Relaxed structures: InAl2P2As

One point defect at a time was put into InAl2P2As: As-on-Al antisite (next to 3 As and 1 P); In-on-As antisite. The perfect cell has 54 atoms. Its lattice was held, and the atoms relaxed.

A neutral As-on-Al antisite (next to 3 As and 1 P) in InAl2P2As (P3m1), 54-atom cell, relaxed in PBEsol:
{"group": "R3m", "cell": {"a": 12.04, "c": 29.449}, "sites": [["Al", "3a", 0, 0, 0.0036], ["Al", "3a", 0, 0, 0.3377], ["Al", "9b", 0.2216, 0.4432, 0.4415], ["Al", "9b", 0.2217, 0.1109, 0.1089], ["Al", "9b", 0.2219, 0.1109, 0.4429], ["Al", "18c", 0.0032, 0.3342, 0.0045], ["As", "3a", 0, 0, 0.6692], ["As", "9b", 0.0973, 0.5487, 0.3092], ["As", "9b", 0.1109, 0.2218, 0.31], ["As", "9b", 0.1111, 0.2222, 0.9758], ["In", "9b", 0.1092, 0.5546, 0.2204], ["In", "9b", 0.1109, 0.2219, 0.221], ["In", "9b", 0.111, 0.5555, 0.5536], ["P", "3a", 0, 0, 0.0842], ["P", "3a", 0, 0, 0.4183], ["P", "3a", 0, 0, 0.7526], ["P", "9b", 0.2211, 0.1105, 0.8547], ["P", "9b", 0.2218, 0.1109, 0.1888], ["P", "9b", 0.2222, 0.1111, 0.5228], ["P", "18c", 0.0008, 0.3334, 0.0848]]}

A neutral In-on-As antisite in InAl2P2As (P3m1), 54-atom cell, relaxed in PBEsol:
{"group": "R3m", "cell": {"a": 12.04, "c": 29.449}, "sites": [["Al", "9b", 0.1103, 0.5552, 0.8872], ["Al", "9b", 0.1107, 0.5554, 0.22], ["Al", "9b", 0.1108, 0.2216, 0.8863], ["Al", "9b", 0.2159, 0.4317, 0.7847], ["Al", "9b", 0.2219, 0.1109, 0.4487], ["Al", "9b", 0.2222, 0.4444, 0.4481], ["As", "3a", 0, 0, 0.4209], ["As", "3a", 0, 0, 0.7539], ["As", "18c", 0.0006, 0.3323, 0.4203], ["In", "3a", 0, 0, 0.0861], ["In", "3a", 0, 0, 0.3318], ["In", "3a", 0, 0, 0.6649], ["In", "3a", 0, 0, 0.9958], ["In", "18c", 0.0001, 0.332, 0.9979], ["P", "9b", 0.1104, 0.5552, 0.6318], ["P", "9b", 0.1107, 0.5553, 0.9671], ["P", "9b", 0.1111, 0.2222, 0.6332], ["P", "9b", 0.2216, 0.4432, 0.8642], ["P", "9b", 0.2221, 0.1111, 0.5291], ["P", "9b", 0.2222, 0.4444, 0.5285]]}
